Computed properties of V2CrMoPt8 (Fmmm)

V2CrMoPt8 was modelled from VMoPt4 (Pmmm) by replacing 50% of the Mo by Cr in an ordered pattern.

How was it computed?
Structure relaxed by r2SCAN in our DFT code. Also run on that structure: PBEsol+SOC (VASP). Relaxed separately: PBEsol (our DFT code).

Computing times, on virtual CPUs of a shared AMD EPYC server
Method | k-points | One run
r2SCAN (our DFT code) | 7×7×7 | 2.5 min on 2 CPUs
PBEsol (our DFT code) | 7×7×7 | 89 s on 2 CPUs
PBEsol+SOC (VASP) | 7×7×7 | not given
r2SCAN+rVV10 (our DFT code) | 7×7×7 | 2.1 min on 2 CPUs
PBEsol+DMFT (w2dynamics) | 8×8×8 | not given
One run is the wall time to compute the 12-atom cell from scratch, at fixed geometry with those k-points, plus any analysis of its bands, orbitals and charges, which differs between methods. DMFT's k-points and times are for primitive cells, which can have fewer atoms, and one run covers its bands and all the iterations of its loop.

r2SCAN tends to overstate a metal's moments. Bulk V2CrMoPt8 was computed with parallel spins. At its relaxed geometry under PBEsol, the lower of two antiparallel starts ends about 40 meV per magnetic atom lower, so the moment, gap and stability given are not the ground state's. That test may not hold for r2SCAN, which finds much larger moments.

What does the calculation predict?
Property | Method and value
Formation energy (eV/atom) | PBEsol gives −0.442
Spin moment per atom (μB) | PBEsol gives 0.10, PBEsol+SOC gives 0.12
Volume per atom (Å³) | PBEsol gives 14.29
Bulk modulus (GPa) | PBEsol gives 278

The hybrid HISS in our DFT code has no result, as its electronic state failed the program's own checks. The hybrid HSE06 in our DFT code has no result, as its electronic state failed the program's own checks. Dynamical mean-field theory (PBEsol+DMFT in w2dynamics; U = 4.5 eV and J = 0.7 eV on Cr d; U = 3.2 eV and J = 0.53 eV on Mo d; U = 4.9 eV and J = 0.64 eV on V d) describes the paramagnet at 600 K. Such results depend on U and J. The paramagnet is a metal whose quasiparticles are damped, so its mass enhancement is rough. It has a mass enhancement of 2.1 and unscreened d moments of up to 2.1 μB.

What is known of its stability?
At 0 K, r2SCAN finds no imaginary vibration at the zone centre.

Where are the atoms?
The crystal is orthorhombic (Fmmm). Its primitive cell in extended XYZ format, in Å:
12
Lattice="-2.7443 3.8356 0 -2.7443 -3.8356 0 2.7443 0 8.3746" pbc="T T T"
V 0 0 0
V -2.744 0 0
Cr -1.372 -1.918 4.187
Mo -1.372 1.918 4.187
Pt 0 0 2.814
Pt -2.744 0 2.814
Pt 0 0 5.561
Pt -2.744 0 5.561
Pt -1.372 -1.918 1.323
Pt -1.372 1.918 1.351
Pt -1.372 -1.918 7.052
Pt -1.372 1.918 7.023